Relaxed structures: Y2CuAgSn

Hydrostatic pressure was applied to Y2CuAgSn. The atoms and the lattice relaxed at each pressure.

Y2CuAgSn (Amm2), relaxed in PBEsol (our DFT code):
{"group": "Amm2", "cell": {"a": 3.543, "b": 4.389, "c": 13.966}, "sites": [["Ag", "2b", 0.5, 0, 0.7015], ["Cu", "2b", 0.5, 0, 0.3016], ["Sn", "2b", 0.5, 0, 0.4958], ["Y", "2a", 0, 0, 0.1269], ["Y", "2a", 0, 0, 0.8742]]}

Y2CuAgSn (Amm2), relaxed in LDA (VASP):
{"group": "Amm2", "cell": {"a": 3.507, "b": 4.343, "c": 13.837}, "sites": [["Ag", "2b", 0.5, 0, 0.7014], ["Cu", "2b", 0.5, 0, 0.3017], ["Sn", "2b", 0.5, 0, 0.4958], ["Y", "2a", 0, 0, 0.1272], ["Y", "2a", 0, 0, 0.8738]]}

Y2CuAgSn (Amm2), relaxed in vdW-DF3-opt2 (Quantum ESPRESSO):
{"group": "Amm2", "cell": {"a": 3.554, "b": 4.402, "c": 14.08}, "sites": [["Ag", "2b", 0.5, 0, 0.7016], ["Cu", "2b", 0.5, 0, 0.3016], ["Sn", "2b", 0.5, 0, 0.4958], ["Y", "2a", 0, 0, 0.1264], ["Y", "2a", 0, 0, 0.8745]]}

Y2CuAgSn (Amm2), relaxed in r2SCAN+SOC (our DFT code):
{"group": "Amm2", "cell": {"a": 3.626, "b": 4.416, "c": 14.048}, "sites": [["Ag", "2b", 0.5, 0, 0.7018], ["Cu", "2b", 0.5, 0, 0.3012], ["Sn", "2b", 0.5, 0, 0.4955], ["Y", "2a", 0, 0, 0.1275], ["Y", "2a", 0, 0, 0.874]]}

Y2CuAgSn (Amm2), relaxed in HSE06 (our DFT code):
{"group": "Amm2", "cell": {"a": 3.592, "b": 4.472, "c": 14.147}, "sites": [["Ag", "2b", 0.5, 0, 0.702], ["Cu", "2b", 0.5, 0, 0.3009], ["Sn", "2b", 0.5, 0, 0.4961], ["Y", "2a", 0, 0, 0.1264], ["Y", "2a", 0, 0, 0.8747]]}

Y2CuAgSn (Amm2), at 2 GPa, relaxed in r2SCAN (our DFT code):
{"group": "Amm2", "cell": {"a": 3.569, "b": 4.395, "c": 13.98}, "sites": [["Ag", "2b", 0.5, 0, 0.7018], ["Cu", "2b", 0.5, 0, 0.3014], ["Sn", "2b", 0.5, 0, 0.4957], ["Y", "2a", 0, 0, 0.1266], ["Y", "2a", 0, 0, 0.8745]]}

Y2CuAgSn (Amm2), at 2 GPa, relaxed in PBEsol (our DFT code):
{"group": "Amm2", "cell": {"a": 3.496, "b": 4.362, "c": 13.894}, "sites": [["Ag", "2b", 0.5, 0, 0.7014], ["Cu", "2b", 0.5, 0, 0.3018], ["Sn", "2b", 0.5, 0, 0.4959], ["Y", "2a", 0, 0, 0.1261], ["Y", "2a", 0, 0, 0.8748]]}

Y2CuAgSn (Amm2), at 2 GPa, relaxed in r2SCAN+SOC (our DFT code):
{"group": "Amm2", "cell": {"a": 3.575, "b": 4.389, "c": 13.972}, "sites": [["Ag", "2b", 0.5, 0, 0.7017], ["Cu", "2b", 0.5, 0, 0.3014], ["Sn", "2b", 0.5, 0, 0.4957], ["Y", "2a", 0, 0, 0.1267], ["Y", "2a", 0, 0, 0.8745]]}

Y2CuAgSn (Amm2), at 2 GPa, relaxed in HSE06 (our DFT code):
{"group": "Amm2", "cell": {"a": 3.547, "b": 4.437, "c": 14.058}, "sites": [["Ag", "2b", 0.5, 0, 0.7018], ["Cu", "2b", 0.5, 0, 0.3011], ["Sn", "2b", 0.5, 0, 0.4961], ["Y", "2a", 0, 0, 0.1257], ["Y", "2a", 0, 0, 0.8752]]}

Y2CuAgSn (Amm2), at 4 GPa, relaxed in r2SCAN (our DFT code):
{"group": "Amm2", "cell": {"a": 3.525, "b": 4.369, "c": 13.91}, "sites": [["Ag", "2b", 0.5, 0, 0.7017], ["Cu", "2b", 0.5, 0, 0.3015], ["Sn", "2b", 0.5, 0, 0.4958], ["Y", "2a", 0, 0, 0.126], ["Y", "2a", 0, 0, 0.875]]}

Y2CuAgSn (Amm2), at 4 GPa, relaxed in PBEsol (our DFT code):
{"group": "Amm2", "cell": {"a": 3.451, "b": 4.338, "c": 13.833}, "sites": [["Ag", "2b", 0.5, 0, 0.7013], ["Cu", "2b", 0.5, 0, 0.302], ["Sn", "2b", 0.5, 0, 0.496], ["Y", "2a", 0, 0, 0.1253], ["Y", "2a", 0, 0, 0.8754]]}

Y2CuAgSn (Amm2), at 4 GPa, relaxed in r2SCAN+SOC (our DFT code):
{"group": "Amm2", "cell": {"a": 3.529, "b": 4.365, "c": 13.903}, "sites": [["Ag", "2b", 0.5, 0, 0.7016], ["Cu", "2b", 0.5, 0, 0.3016], ["Sn", "2b", 0.5, 0, 0.4958], ["Y", "2a", 0, 0, 0.126], ["Y", "2a", 0, 0, 0.875]]}

Y2CuAgSn (Amm2), at 4 GPa, relaxed in HSE06 (our DFT code):
{"group": "Amm2", "cell": {"a": 3.506, "b": 4.406, "c": 13.983}, "sites": [["Ag", "2b", 0.5, 0, 0.7017], ["Cu", "2b", 0.5, 0, 0.3014], ["Sn", "2b", 0.5, 0, 0.4962], ["Y", "2a", 0, 0, 0.125], ["Y", "2a", 0, 0, 0.8758]]}

Y2CuAgSn (Amm2), at 6 GPa, relaxed in r2SCAN (our DFT code):
{"group": "Amm2", "cell": {"a": 3.486, "b": 4.346, "c": 13.846}, "sites": [["Ag", "2b", 0.5, 0, 0.7016], ["Cu", "2b", 0.5, 0, 0.3017], ["Sn", "2b", 0.5, 0, 0.4959], ["Y", "2a", 0, 0, 0.1254], ["Y", "2a", 0, 0, 0.8755]]}

Y2CuAgSn (Amm2), at 6 GPa, relaxed in PBEsol (our DFT code):
{"group": "Amm2", "cell": {"a": 3.41, "b": 4.318, "c": 13.779}, "sites": [["Ag", "2b", 0.5, 0, 0.7013], ["Cu", "2b", 0.5, 0, 0.3021], ["Sn", "2b", 0.5, 0, 0.4961], ["Y", "2a", 0, 0, 0.1246], ["Y", "2a", 0, 0, 0.876]]}

Y2CuAgSn (Amm2), at 6 GPa, relaxed in LDA (VASP):
{"group": "Amm2", "cell": {"a": 3.381, "b": 4.279, "c": 13.668}, "sites": [["Ag", "2b", 0.5, 0, 0.7013], ["Cu", "2b", 0.5, 0, 0.3021], ["Sn", "2b", 0.5, 0, 0.4961], ["Y", "2a", 0, 0, 0.1249], ["Y", "2a", 0, 0, 0.8756]]}

Y2CuAgSn (Amm2), at 6 GPa, relaxed in vdW-DF3-opt2 (Quantum ESPRESSO):
{"group": "Amm2", "cell": {"a": 3.419, "b": 4.329, "c": 13.882}, "sites": [["Ag", "2b", 0.5, 0, 0.7014], ["Cu", "2b", 0.5, 0, 0.3022], ["Sn", "2b", 0.5, 0, 0.4961], ["Y", "2a", 0, 0, 0.1241], ["Y", "2a", 0, 0, 0.8763]]}

Y2CuAgSn (Amm2), at 6 GPa, relaxed in r2SCAN+SOC (our DFT code):
{"group": "Amm2", "cell": {"a": 3.488, "b": 4.343, "c": 13.84}, "sites": [["Ag", "2b", 0.5, 0, 0.7016], ["Cu", "2b", 0.5, 0, 0.3017], ["Sn", "2b", 0.5, 0, 0.4959], ["Y", "2a", 0, 0, 0.1253], ["Y", "2a", 0, 0, 0.8755]]}

Y2CuAgSn (Amm2), at 6 GPa, relaxed in HSE06 (our DFT code):
{"group": "Amm2", "cell": {"a": 3.466, "b": 4.378, "c": 13.921}, "sites": [["Ag", "2b", 0.5, 0, 0.7016], ["Cu", "2b", 0.5, 0, 0.3016], ["Sn", "2b", 0.5, 0, 0.4963], ["Y", "2a", 0, 0, 0.1243], ["Y", "2a", 0, 0, 0.8763]]}
